Relaxed structures: Fe3Sn

Films of Fe3Sn with (0001) faces were cut to different thicknesses. Each has the bulk's composition, and bare surfaces. The in-plane lattice was held at the bulk's, and all atoms relaxed.

The (0001) surface of Fe3Sn (P63/mmc), 8.5 Å film, spin-polarized, relaxed in PBEsol (Quantum ESPRESSO):
16
Lattice="5.3638 0 0 -2.6819 4.6452 0 0 0 19.3794" pbc="T T F"
Sn 2.682 1.548 6.198
Fe 0 1.445 6.602
Fe -1.431 3.923 6.602
Fe 1.431 3.923 6.602
Fe 1.237 0.714 8.582
Fe 4.127 0.714 8.582
Fe 2.682 3.217 8.582
Sn 0 3.097 8.696
Sn 2.682 1.548 10.683
Fe 0 1.428 10.797
Fe -1.445 3.931 10.797
Fe 1.445 3.931 10.797
Fe 1.251 0.722 12.778
Fe 4.113 0.722 12.778
Fe 2.682 3.2 12.778
Sn 0 3.097 13.181
